Computed properties of Y4Al3GaO12 (P-1)

This crystal was derived from YGaO3 (Pnma) by replacing 75% of the Ga by Al in an ordered pattern.

The geometry is from HSE06 (our DFT code, 420 eV cutoff) under symmetry constraints. Values from r2SCAN (our DFT code) and the machine-learned potential MACE-MPA-0+D3(BJ) follow a separate relaxation.

Computing times, on virtual CPUs of a shared AMD EPYC server
Method | k-points | One run
HSE06 (our DFT code) | 3×2×3 | 73 s on 1 CPU
r2SCAN (our DFT code) | 4×3×4 | 56 s on 1 CPU
mBJ (VASP) | 4×3×4 | not given
HISS (our DFT code) | 3×2×3 | 88 s on 1 CPU
HSE06+BSE (VASP) | 4×3×4 | not given
MACE-MPA-0+D3(BJ) | n/a | under 1 s on 1 CPU
One run is the wall time to compute the 20-atom cell from scratch, at fixed geometry with those k-points, plus any analysis of its bands, orbitals and charges, which differs between methods. Semilocal runs correct the energies, forces and stresses of HSE06 (our DFT code) and HISS (our DFT code) for a coarse k-mesh, and a single run's time leaves them out. The time of a method with +BSE in its name includes its semilocal bands and screening, but not the run whose gap it borrows.

The HSE06 k-mesh is coarse, which can put its gap about 0.05 eV off.

The crystal is triclinic (P-1). Its primitive cell in POSCAR format:
Y4Al3GaO12
1.0
5.3835 0.0006 -0.0006
0.0009 7.4074 0.0001
-0.0006 0.0001 5.1867
O Al Ga Y
12 3 1 4
Direct
0.4738 0.2489 0.5905
0.5262 0.7511 0.4095
0.0269 0.756 0.0924
0.9731 0.244 0.9076
0.2058 0.549 0.6944
0.7942 0.451 0.3056
0.3041 0.4517 0.205
0.6959 0.5483 0.795
0.7043 0.9525 0.7952
0.2957 0.0475 0.2048
0.795 0.0468 0.2957
0.205 0.9532 0.7043
0 0 0
0.5 0 0.5
0.5 0.5 0.5
0 0.5 0
0.0598 0.2481 0.4853
0.9402 0.7519 0.5147
0.4416 0.7518 0.9862
0.5584 0.2482 0.0138

Y has 8 O at 2.24 to 2.60 Å; Al has 6 O at 1.88 to 1.95 Å; Ga has 6 O at 1.96 to 1.98 Å.

Property | HSE06 | r2SCAN | MACE-MPA-0+D3(BJ)
Band gap (eV) | 7.43 | 6.33 | n/a
Formation energy (eV/atom) | −3.320 | −3.483 | −3.416
Volume per atom (Å³) | 10.34 | 10.39 | 10.51
Bulk modulus (GPa) | n/a | n/a | 193

In HSE06 the gap is direct. Excitons were added by the Bethe-Salpeter equation (HSE06+BSE, in VASP), on PBEsol bands moved rigidly to the gap of HSE06. The equation's k-mesh and limited bands can put its refractive index 5% off, or 10% near the absorption edge. HSE06's gap is often 1 to 3 eV too narrow in a wide-gap crystal, and about 1 eV in a thin film, which puts the excitons too low by as much, and an index up to 15% too high. In HSE06+BSE, the mean refractive index at 589 nm is 2.04.

At 0 K, HSE06 finds no imaginary vibration at the zone centre. Its HSE06 energy of mixing from YGaO3 and YAlO3 in the Pnma structure is +4 meV/atom.